Sn4S3Te (Amm2)

This crystal was built from Pb4S3Te (Amm2) by replacing Pb by Sn.

We optimised the atoms and lattice with plane-wave r2SCAN in VASP, keeping the symmetry. For comparison we relaxed it with PBEsol (VASP), the machine-learned potential PET-MAD-S 1.6 and LDA (GPAW).

Computing times, on virtual CPUs of a shared Intel Xeon server
Method | k-points | One run
r2SCAN (VASP) | 6×4×4 | not given
r2SCAN (GPAW) | 6×4×4 | 8 min on 8 CPUs
PBEsol (VASP) | 6×4×4 | not given
LDA (GPAW) | 6×4×4 | 1.7 min on 2 CPUs
MVS (VASP) | 6×4×4 | not given
SCAN (VASP) | 6×4×4 | not given
PET-MAD-S 1.6 | n/a | under 1 s on 1 CPU
One run is the wall time to compute the 8-atom cell from scratch, at fixed geometry with those k-points, plus any analysis of its bands, orbitals and charges, which differs between methods.

A machine-learned potential finds that this structure, once disturbed, distorts and gains at least 11 meV per atom. The formation energy's elemental references include the S8 molecule.

Property | r2SCAN | PBEsol | PET-MAD-S 1.6 | LDA
Formation energy (eV/atom) | −0.338 | −0.384 | −0.377 | n/a
Volume per atom (Å³) | 27.15 | 25.63 | 28.55 | 24.77
Highest TO phonon at Γ (cm⁻¹) | n/a | 204 | 242 | n/a

It has no band gap in r2SCAN.

The polar vibrations of monochalcogenides of Ge, Sn or Pb are sensitive to the pseudopotential, the basis and, with a narrow gap or none, the k-mesh. Under one functional, two programs can differ on them by tens of cm⁻¹, and even on whether the cell is stable, so a difference between methods needn't come from the functional. At 0 K, PBEsol finds it unstable, with imaginary vibration at the zone centre (down to 62i cm⁻¹).

{"space_group": "Amm2 (No. 38)", "abc_angstrom": [4.167, 11.964, 8.713], "angles": [90, 90, 90], "sites": [["S", "2b", 0.5, 0, 0.2486], ["S", "4d", 0, 0.2491, 0.0042], ["Te", "2b", 0.5, 0, 0.7431], ["Sn", "2a", 0, 0, 0.9909], ["Sn", "2a", 0, 0, 0.4562], ["Sn", "4e", 0.5, 0.2425, 0.2066]]}